Relaxed structures: Sn4SiGe3

In Sn4SiGe3, every Sn atom was replaced by Mg or Hg. Each began in the structure of Sn4SiGe3, and the atoms and the lattice relaxed within its symmetry.

Hg4SiGe3 (R3m), unstable to distortion according to a learned potential, relaxed in PBEsol (VASP):
{"group": "R3m", "cell": {"a": 3.814, "c": 48.651}, "sites": [["Ge", "3a", 0, 0, 0.5099], ["Ge", "3a", 0, 0, 0.5604], ["Ge", "3a", 0, 0, 0.9941], ["Hg", "3a", 0, 0, 0.0478], ["Hg", "3a", 0, 0, 0.2598], ["Hg", "3a", 0, 0, 0.7551], ["Hg", "3a", 0, 0, 0.8115], ["Si", "3a", 0, 0, 0.3112]]}

Hg4SiGe3 (R3m), held on the lattice of Sn4SiGe3, relaxed in r2SCAN (VASP):
{"group": "R3m", "cell": {"a": 4.306, "c": 42.551}, "sites": [["Ge", "3a", 0, 0, 0.0077], ["Ge", "3a", 0, 0, 0.4541], ["Ge", "3a", 0, 0, 0.5158], ["Hg", "3a", 0, 0, 0.1539], ["Hg", "3a", 0, 0, 0.2337], ["Hg", "3a", 0, 0, 0.751], ["Hg", "3a", 0, 0, 0.9434], ["Si", "3a", 0, 0, 0.6904]]}

Hg4SiGe3 (R3m), held on the lattice of Sn4SiGe3, relaxed in PBEsol (VASP):
{"group": "R3m", "cell": {"a": 4.287, "c": 42.541}, "sites": [["Ge", "3a", 0, 0, 0.0067], ["Ge", "3a", 0, 0, 0.4551], ["Ge", "3a", 0, 0, 0.5189], ["Hg", "3a", 0, 0, 0.1543], ["Hg", "3a", 0, 0, 0.2322], ["Hg", "3a", 0, 0, 0.751], ["Hg", "3a", 0, 0, 0.9419], ["Si", "3a", 0, 0, 0.6899]]}
